Relaxed structures: PbCdSe2

In PbCdSe2, every Cd atom was replaced by Mg or Sn. Each began in the structure of PbCdSe2, and the atoms and the lattice relaxed within its symmetry.

PbCdSe2 (R-3m), relaxed in PBEsol (VASP):
{"group": "R-3m", "cell": {"a": 4.157, "c": 20.256}, "sites": [["Cd", "3a", 0, 0, 0], ["Pb", "3b", 0, 0, 0.5], ["Se", "6c", 0, 0, 0.2585]]}

PbCdSe2 (R-3m), relaxed in LDA (CP2K):
{"group": "R-3m", "cell": {"a": 4.117, "c": 19.983}, "sites": [["Cd", "3a", 0, 0, 0], ["Pb", "3b", 0, 0, 0.5], ["Se", "6c", 0, 0, 0.2577]]}

PbMgSe2 (R-3m), relaxed in LDA (CP2K):
{"group": "R-3m", "cell": {"a": 4.052, "c": 20.04}, "sites": [["Mg", "3a", 0, 0, 0], ["Pb", "3b", 0, 0, 0.5], ["Se", "6c", 0, 0, 0.2599]]}

PbSnSe2 (R-3m), relaxed in PBEsol (VASP):
{"group": "R-3m", "cell": {"a": 4.26, "c": 20.895}, "sites": [["Pb", "3b", 0, 0, 0.5], ["Se", "6c", 0, 0, 0.2527], ["Sn", "3a", 0, 0, 0]]}

PbSnSe2 (R-3m), relaxed in LDA (CP2K):
{"group": "R-3m", "cell": {"a": 4.206, "c": 20.634}, "sites": [["Pb", "3b", 0, 0, 0.5], ["Se", "6c", 0, 0, 0.2522], ["Sn", "3a", 0, 0, 0]]}

PbMgSe2 (R-3m), held on the lattice of PbCdSe2, relaxed in PBEsol (VASP):
{"group": "R-3m", "cell": {"a": 4.157, "c": 20.256}, "sites": [["Mg", "3a", 0, 0, 0], ["Pb", "3b", 0, 0, 0.5], ["Se", "6c", 0, 0, 0.2611]]}

PbMgSe2 (R-3m), held on the lattice of PbCdSe2, relaxed in LDA (CP2K):
{"group": "R-3m", "cell": {"a": 4.117, "c": 19.983}, "sites": [["Mg", "3a", 0, 0, 0], ["Pb", "3b", 0, 0, 0.5], ["Se", "6c", 0, 0, 0.2597]]}
